Relaxed structures: MgIn2Se4

In MgIn2Se4, a fraction x of the Se atoms was replaced by S. Every composition used one cell of 7 atoms with 4 of these sites, and the atoms and the lattice relaxed.

MgIn2Se4 (I-4), relaxed in LDA (SIESTA):
{"group": "I-4", "cell": {"a": 5.755, "c": 11.529}, "sites": [["In", "2b", 0, 0, 0.5], ["In", "2d", 0, 0.5, 0.75], ["Mg", "2a", 0, 0, 0], ["Se", "8g", 0.2204, 0.2773, 0.1379]]}

MgIn2Se3S (P1), relaxed in PBEsol (our DFT code):
7
Lattice="-2.8794 2.8637 5.7201 2.8326 -2.8953 5.7123 2.9042 2.9202 -5.7361" pbc="T T T"
Se 4.185 1.346 -1.605
Se 1.284 1.598 1.541
In 2.883 0.035 2.858
S -1.385 1.49 4.238
In -0.034 0.008 5.708
Mg -2.843 2.84 5.677
Se 1.579 1.314 7.259

MgIn2Se3S (P1), relaxed in LDA (SIESTA):
7
Lattice="-2.8454 2.8462 5.7036 2.8185 -2.8555 5.6945 2.8618 2.872 -5.7084" pbc="T T T"
Se 4.112 1.289 -1.603
Se 1.234 1.601 1.567
In 2.867 0.041 2.858
S -1.325 1.529 4.186
In -0.034 0.025 5.685
Mg -2.806 2.816 5.664
Se 1.598 1.271 7.268

MgIn2Se2S2 (P1), relaxed in PBEsol (our DFT code):
7
Lattice="-2.8467 2.8196 5.6487 2.8307 -2.9152 5.689 2.8434 2.9119 -5.6971" pbc="T T T"
Se 4.131 1.291 -1.592
Mg 0.01 5.68 -0.059
Se 1.276 1.57 1.56
In 2.885 -0.023 2.83
S -1.337 1.459 4.2
In 0.006 -0.021 5.679
S 1.505 1.335 7.114

MgIn2Se2S2 (P1), relaxed in LDA (SIESTA):
7
Lattice="-2.8135 2.8025 5.6401 2.7955 -2.8567 5.6587 2.8109 2.8541 -5.668" pbc="T T T"
Se 4.043 1.242 -1.599
Mg 0.006 5.596 -0.038
Se 1.222 1.575 1.575
In 2.863 -0.014 2.82
S -1.289 1.509 4.148
In 0.001 0.017 5.658
S 1.526 1.29 7.139

MgIn2SeS3 (P1), relaxed in PBEsol (our DFT code):
7
Lattice="-2.7719 2.7951 5.5739 2.8184 -2.8605 5.6306 2.8011 2.8898 -5.607" pbc="T T T"
S 4.17 1.371 -1.469
Se 1.246 1.567 1.559
In 2.846 -0.025 2.822
S -1.29 1.438 4.11
In 0.041 -0.031 5.599
Mg 2.833 2.796 5.553
S 1.542 1.322 7.034

MgIn2SeS3 (P1), relaxed in LDA (SIESTA):
7
Lattice="-2.753 2.7683 5.5582 2.774 -2.8126 5.5919 2.774 2.8337 -5.5809" pbc="T T T"
S 4.065 1.303 -1.505
Se 1.193 1.577 1.57
In 2.809 -0.032 2.805
S -1.253 1.481 4.062
Mg 2.772 2.758 5.527
In 0.035 -0.009 5.566
S 1.554 1.268 7.049

MgIn2S4 (I-4), relaxed in PBEsol (our DFT code):
{"group": "I-4", "cell": {"a": 5.596, "c": 11.086}, "sites": [["In", "2b", 0, 0, 0.5], ["In", "2d", 0, 0.5, 0.75], ["Mg", "2a", 0, 0, 0], ["S", "8g", 0.2339, 0.2636, 0.1319]]}

MgIn2S4 (I-4), relaxed in LDA (SIESTA):
{"group": "I-4", "cell": {"a": 5.507, "c": 11.018}, "sites": [["In", "2b", 0, 0, 0.5], ["In", "2d", 0, 0.5, 0.75], ["Mg", "2a", 0, 0, 0], ["S", "8g", 0.2248, 0.272, 0.1356]]}
